Crystal record: ScCoCuSn (F-43m)

The starting structure is a calculated one from the Open Quantum Materials Database.

Structure relaxed by r2SCAN in the program VASP. Also run on that structure: RPA@r2SCAN (VASP). Relaxed separately: PBEsol (GPAW).

Computing times, on virtual CPUs of a shared Intel Xeon server
Method | k-points | One run
r2SCAN (VASP) | 11×11×11 | not given
r2SCAN (GPAW) | 11×11×11 | 8.8 min on 2 CPUs
PBEsol (GPAW) | 11×11×11 | 4.1 min on 2 CPUs
TASK (VASP) | 11×11×11 | not given
LAK (VASP) | 11×11×11 | not given
RPA@r2SCAN (VASP) | n/a | not given
PBEsol+DMFT (w2dynamics) | 16×16×16 | not given
One run is the wall time to compute the 4-atom cell from scratch, at fixed geometry with those k-points, plus any analysis of its bands, orbitals and charges, which differs between methods. The RPA's time for a cell covers about twenty starts of its program, on the primitive cell and several k-meshes, which count as one run. DMFT's k-points and times are for primitive cells, which can have fewer atoms, and one run covers its bands and all the iterations of its loop.

The properties listed below are for a state with no moment on Co. The RPA's numerical error is about 5 meV per atom in a crystal with a clear gap and 15 in one without, or at times three times that, so it doesn't resolve smaller differences. Its formation energies count from magnetic elements whose own energies can be 0.1 to 0.2 eV per atom off. The density of states is a broadened average over interpolated bands, and can be 20% or more from the value at the Fermi level itself.

Formation energy (eV/atom): r2SCAN gives −0.263, PBEsol gives −0.376, RPA@r2SCAN gives −0.344
Volume per atom (Å³): r2SCAN gives 15.34, PBEsol gives 15.01
Bulk modulus (GPa): r2SCAN gives 134, PBEsol gives 137
Density of states at E_F (states/eV per atom): r2SCAN gives 0.74, PBEsol gives 0.74

It has no band gap in r2SCAN. LAK in the program VASP disagrees on the formation energy, giving −0.108 eV/atom. The hybrid HSE12s in the program VASP has no result, as it failed a test of convergence. The hybrid HSE06 in the program VASP has no result, as it failed a test of convergence. Dynamical mean-field theory (PBEsol+DMFT in w2dynamics; U = 7.3 eV and J = 0.88 eV on Co d) describes the paramagnet at 600 K. Such results depend on U and J. The paramagnet is a Fermi liquid. It has a mass enhancement of 1.5 and no large unscreened d moment.

At 0 K, PBEsol finds no imaginary vibration at the zone centre.

data_ScCoCuSn
_symmetry_space_group_name_H-M 'F-43m'
_symmetry_Int_Tables_number 216
_cell_length_a 6.261
_cell_length_b 6.261
_cell_length_c 6.261
_cell_angle_alpha 90
_cell_angle_beta 90
_cell_angle_gamma 90
loop_
_atom_site_label
_atom_site_fract_x
_atom_site_fract_y
_atom_site_fract_z
Sc1 0 0 0
Co1 0.25 0.25 0.25
Cu1 0.25 0.25 0.75
Sn1 0 0 0.5